Relaxed structures: InAlPSb

In InAlPSb, one Sb atom in 18 (next to 1 Al and 3 In) was replaced by Sn or Bi. All runs used one cell of 72 atoms, in which the atoms and the lattice relaxed.

InAlPSb (P3m1), relaxed in r2SCAN (our DFT code):
{"group": "P3m1", "cell": {"a": 4.245, "c": 14.054}, "sites": [["Al", "1a", 0, 0, 0.0011], ["Al", "1a", 0, 0, 0.4982], ["In", "1c", "2/3", "1/3", 0.2697], ["In", "1c", "2/3", "1/3", 0.7267], ["P", "1a", 0, 0, 0.3292], ["P", "1c", "2/3", "1/3", 0.5445], ["Sb", "1a", 0, 0, 0.8124], ["Sb", "1c", "2/3", "1/3", 0.0682]]}

InAlPSb (P3m1), relaxed in r2SCAN+SOC (our DFT code):
{"group": "P3m1", "cell": {"a": 4.245, "c": 14.054}, "sites": [["Al", "1b", "1/3", "2/3", 0.0014], ["Al", "1b", "1/3", "2/3", 0.498], ["In", "1a", 0, 0, 0.2702], ["In", "1a", 0, 0, 0.7263], ["P", "1a", 0, 0, 0.5444], ["P", "1b", "1/3", "2/3", 0.329], ["Sb", "1a", 0, 0, 0.0684], ["Sb", "1b", "1/3", "2/3", 0.8124]]}

InAlPSb (P3m1), relaxed in r2SCAN50 (our DFT code):
{"group": "P3m1", "cell": {"a": 4.204, "c": 13.904}, "sites": [["Al", "1b", "1/3", "2/3", 0.5018], ["Al", "1b", "1/3", "2/3", 0.999], ["In", "1a", 0, 0, 0.2724], ["In", "1a", 0, 0, 0.7306], ["P", "1a", 0, 0, 0.4546], ["P", "1b", "1/3", "2/3", 0.6718], ["Sb", "1a", 0, 0, 0.9317], ["Sb", "1b", "1/3", "2/3", 0.1881]]}

Sn substituting for Sb (next to 1 Al and 3 In) in InAlPSb (P3m1), 1 in 18, relaxed in r2SCAN (our DFT code):
{"group": "R3m", "cell": {"a": 12.702, "c": 42.301}, "sites": [["Al", "3a", 0, 0, 0.0548], ["Al", "3a", 0, 0, 0.2225], ["Al", "3a", 0, 0, 0.3884], ["Al", "3a", 0, 0, 0.556], ["Al", "3a", 0, 0, 0.7211], ["Al", "3a", 0, 0, 0.8902], ["Al", "18c", 0.0003, 0.3336, 0.3882], ["Al", "18c", 0.0004, 0.3329, 0.8892], ["In", "9b", 0.1071, 0.2142, 0.7969], ["In", "9b", 0.1099, 0.555, 0.1313], ["In", "9b", 0.1104, 0.5552, 0.6458], ["In", "9b", 0.1106, 0.5553, 0.7974], ["In", "9b", 0.1108, 0.5554, 0.312], ["In", "9b", 0.111, 0.2219, 0.312], ["P", "3a", 0, 0, 0.3322], ["P", "3a", 0, 0, 0.6649], ["P", "3a", 0, 0, 0.9987], ["P", "9b", 0.1106, 0.5553, 0.4032], ["P", "9b", 0.111, 0.5555, 0.0707], ["P", "9b", 0.111, 0.5555, 0.737], ["P", "18c", 0.0001, 0.3338, 0.9987], ["Sb", "3a", 0, 0, 0.1596], ["Sb", "3a", 0, 0, 0.4932], ["Sb", "9b", 0.1107, 0.5554, 0.579], ["Sb", "9b", 0.1108, 0.5554, 0.245], ["Sb", "9b", 0.1109, 0.5555, 0.9116], ["Sb", "18c", 0.0005, 0.3361, 0.493], ["Sn", "3a", 0, 0, 0.8283]]}

Sn substituting for Sb (next to 1 Al and 3 In) in InAlPSb (P3m1), 1 in 18, relaxed in PBEsol (our DFT code):
{"group": "R3m", "cell": {"a": 12.652, "c": 42.133}, "sites": [["Al", "3a", 0, 0, 0.055], ["Al", "3a", 0, 0, 0.2225], ["Al", "3a", 0, 0, 0.3886], ["Al", "3a", 0, 0, 0.5561], ["Al", "3a", 0, 0, 0.7211], ["Al", "3a", 0, 0, 0.8909], ["Al", "18c", 0.0001, 0.3338, 0.055], ["Al", "18c", 0.0003, 0.3328, 0.8892], ["In", "9b", 0.1066, 0.2133, 0.7963], ["In", "9b", 0.11, 0.555, 0.1311], ["In", "9b", 0.1103, 0.5551, 0.6461], ["In", "9b", 0.1105, 0.5552, 0.7971], ["In", "9b", 0.1106, 0.5553, 0.3122], ["In", "9b", 0.1109, 0.2218, 0.3121], ["P", "3a", 0, 0, 0.3321], ["P", "3a", 0, 0, 0.6647], ["P", "3a", 0, 0, 0.9987], ["P", "9b", 0.1108, 0.5554, 0.4028], ["P", "9b", 0.1109, 0.5555, 0.7368], ["P", "9b", 0.1111, 0.2222, 0.4039], ["P", "18c", 0.0001, 0.334, 0.9987], ["Sb", "3a", 0, 0, 0.1594], ["Sb", "3a", 0, 0, 0.4932], ["Sb", "9b", 0.1102, 0.5551, 0.5794], ["Sb", "9b", 0.1107, 0.5553, 0.2452], ["Sb", "9b", 0.1109, 0.5555, 0.9117], ["Sb", "18c", 0.0011, 0.3369, 0.4928], ["Sn", "3a", 0, 0, 0.8288]]}

Bi substituting for Sb (next to 1 Al and 3 In) in InAlPSb (P3m1), 1 in 18, relaxed in r2SCAN (our DFT code):
{"group": "R3m", "cell": {"a": 12.747, "c": 42.179}, "sites": [["Al", "3a", 0, 0, 0.0549], ["Al", "3a", 0, 0, 0.2224], ["Al", "3a", 0, 0, 0.3883], ["Al", "3a", 0, 0, 0.5558], ["Al", "3a", 0, 0, 0.7216], ["Al", "3a", 0, 0, 0.8912], ["Al", "18c", 0, 0.3333, 0.5559], ["Al", "18c", 0.0001, 0.3334, 0.0549], ["Bi", "3a", 0, 0, 0.8271], ["In", "9b", 0.1082, 0.5541, 0.464], ["In", "9b", 0.1106, 0.5553, 0.6457], ["In", "9b", 0.111, 0.5555, 0.7978], ["In", "9b", 0.111, 0.5555, 0.1311], ["In", "9b", 0.111, 0.222, 0.3121], ["In", "9b", 0.1111, 0.5555, 0.3121], ["P", "3a", 0, 0, 0.3319], ["P", "3a", 0, 0, 0.6652], ["P", "3a", 0, 0, 0.9986], ["P", "9b", 0.1106, 0.5553, 0.4034], ["P", "9b", 0.111, 0.5555, 0.737], ["P", "9b", 0.1111, 0.5556, 0.0704], ["P", "18c", 0.0003, 0.3333, 0.3319], ["Sb", "3a", 0, 0, 0.1595], ["Sb", "3a", 0, 0, 0.4929], ["Sb", "9b", 0.1097, 0.5548, 0.5787], ["Sb", "9b", 0.1111, 0.2221, 0.2449], ["Sb", "9b", 0.1111, 0.2222, 0.5783], ["Sb", "18c", 0.0004, 0.3334, 0.1596]]}

Bi substituting for Sb (next to 1 Al and 3 In) in InAlPSb (P3m1), 1 in 18, relaxed in PBEsol (our DFT code):
{"group": "R3m", "cell": {"a": 12.701, "c": 42.004}, "sites": [["Al", "3a", 0, 0, 0.1081], ["Al", "3a", 0, 0, 0.2783], ["Al", "3a", 0, 0, 0.4439], ["Al", "3a", 0, 0, 0.6116], ["Al", "3a", 0, 0, 0.7774], ["Al", "3a", 0, 0, 0.9449], ["Al", "18c", 0, 0.3331, 0.6116], ["Al", "18c", 0.0002, 0.3335, 0.1106], ["Bi", "3a", 0, 0, 0.1727], ["In", "9b", 0.2208, 0.4417, 0.8702], ["In", "9b", 0.2219, 0.4438, 0.6869], ["In", "9b", 0.222, 0.111, 0.6874], ["In", "9b", 0.2221, 0.4443, 0.5363], ["In", "9b", 0.2222, 0.4444, 0.0206], ["In", "9b", 0.2222, 0.1111, 0.5362], ["P", "3a", 0, 0, 0.0016], ["P", "3a", 0, 0, 0.3349], ["P", "3a", 0, 0, 0.6682], ["P", "9b", 0.222, 0.444, 0.9305], ["P", "9b", 0.2221, 0.1111, 0.5967], ["P", "9b", 0.2222, 0.4444, 0.5968], ["P", "18c", 0, 0.3337, 0.0016], ["Sb", "3a", 0, 0, 0.5071], ["Sb", "3a", 0, 0, 0.8406], ["Sb", "9b", 0.2213, 0.4426, 0.7542], ["Sb", "9b", 0.2221, 0.1111, 0.7548], ["Sb", "9b", 0.2221, 0.1111, 0.4213], ["Sb", "18c", 0.0001, 0.3335, 0.1738]]}

Bi substituting for Sb (next to 1 Al and 3 In) in InAlPSb (P3m1), 1 in 18, relaxed in r2SCAN+SOC (our DFT code):
{"group": "R3m", "cell": {"a": 12.744, "c": 42.222}, "sites": [["Al", "3a", 0, 0, 0.0548], ["Al", "3a", 0, 0, 0.2226], ["Al", "3a", 0, 0, 0.3882], ["Al", "3a", 0, 0, 0.556], ["Al", "3a", 0, 0, 0.7214], ["Al", "3a", 0, 0, 0.8917], ["Al", "18c", 0.0001, 0.3333, 0.556], ["Al", "18c", 0.0002, 0.3335, 0.0548], ["Bi", "3a", 0, 0, 0.8274], ["In", "9b", 0.1084, 0.5542, 0.4636], ["In", "9b", 0.1105, 0.5553, 0.6461], ["In", "9b", 0.111, 0.5555, 0.7975], ["In", "9b", 0.111, 0.222, 0.3123], ["In", "9b", 0.111, 0.5555, 0.3124], ["In", "9b", 0.1111, 0.2222, 0.4642], ["P", "3a", 0, 0, 0.3318], ["P", "3a", 0, 0, 0.6651], ["P", "3a", 0, 0, 0.9985], ["P", "9b", 0.1107, 0.5554, 0.4032], ["P", "9b", 0.111, 0.5555, 0.7369], ["P", "9b", 0.1111, 0.2222, 0.4036], ["P", "18c", 0.0004, 0.3333, 0.3318], ["Sb", "3a", 0, 0, 0.1595], ["Sb", "3a", 0, 0, 0.493], ["Sb", "9b", 0.1095, 0.5548, 0.5789], ["Sb", "9b", 0.1111, 0.2221, 0.245], ["Sb", "9b", 0.1111, 0.2222, 0.5784], ["Sb", "18c", 0.0001, 0.3334, 0.1597]]}

Bi substituting for Sb (next to 1 Al and 3 In) in InAlPSb (P3m1), 1 in 18, relaxed in r2SCAN50 (our DFT code):
{"group": "R3m", "cell": {"a": 12.615, "c": 41.765}, "sites": [["Al", "3a", 0, 0, 0.1092], ["Al", "3a", 0, 0, 0.2783], ["Al", "3a", 0, 0, 0.4442], ["Al", "3a", 0, 0, 0.6117], ["Al", "3a", 0, 0, 0.7775], ["Al", "3a", 0, 0, 0.9452], ["Al", "18c", 0, 0.3334, 0.9451], ["Al", "18c", 0, 0.3333, 0.4441], ["Bi", "3a", 0, 0, 0.1731], ["In", "9b", 0.2206, 0.4413, 0.8689], ["In", "9b", 0.2219, 0.1109, 0.8688], ["In", "9b", 0.222, 0.444, 0.6878], ["In", "9b", 0.2221, 0.1111, 0.688], ["In", "9b", 0.2221, 0.1111, 0.3547], ["In", "9b", 0.2222, 0.4443, 0.202], ["P", "3a", 0, 0, 0.0018], ["P", "3a", 0, 0, 0.335], ["P", "3a", 0, 0, 0.6684], ["P", "9b", 0.222, 0.444, 0.9294], ["P", "9b", 0.2222, 0.1111, 0.9294], ["P", "9b", 0.2222, 0.4444, 0.2626], ["P", "18c", 0.0001, 0.3336, 0.0017], ["Sb", "3a", 0, 0, 0.5072], ["Sb", "3a", 0, 0, 0.8405], ["Sb", "9b", 0.2216, 0.4433, 0.7547], ["Sb", "9b", 0.2221, 0.1111, 0.4217], ["Sb", "9b", 0.2222, 0.1111, 0.755], ["Sb", "18c", 0.0001, 0.3343, 0.1738]]}

Bi substituting for Sb (next to 1 Al and 3 In) in InAlPSb (P3m1), 1 in 18, relaxed in HSE06 (VASP):
{"group": "R3m", "cell": {"a": 12.733, "c": 42.109}, "sites": [["Al", "3a", 0, 0, 0.055], ["Al", "3a", 0, 0, 0.2224], ["Al", "3a", 0, 0, 0.3883], ["Al", "3a", 0, 0, 0.5558], ["Al", "3a", 0, 0, 0.7216], ["Al", "3a", 0, 0, 0.8912], ["Al", "18c", 0, 0.3333, 0.5558], ["Al", "18c", 0.0002, 0.3335, 0.0549], ["Bi", "3a", 0, 0, 0.827], ["In", "9b", 0.1085, 0.5542, 0.464], ["In", "9b", 0.1106, 0.5553, 0.6458], ["In", "9b", 0.1109, 0.5555, 0.7978], ["In", "9b", 0.111, 0.5555, 0.1312], ["In", "9b", 0.111, 0.222, 0.3121], ["In", "9b", 0.1111, 0.5555, 0.3122], ["P", "3a", 0, 0, 0.3319], ["P", "3a", 0, 0, 0.6652], ["P", "3a", 0, 0, 0.9985], ["P", "9b", 0.1107, 0.5554, 0.4035], ["P", "9b", 0.111, 0.5555, 0.7371], ["P", "9b", 0.1111, 0.2222, 0.4038], ["P", "18c", 0.0003, 0.3333, 0.3319], ["Sb", "3a", 0, 0, 0.1594], ["Sb", "3a", 0, 0, 0.4928], ["Sb", "9b", 0.1097, 0.5548, 0.5787], ["Sb", "9b", 0.1111, 0.2222, 0.2449], ["Sb", "9b", 0.1111, 0.2222, 0.5783], ["Sb", "18c", 0, 0.3336, 0.8261]]}
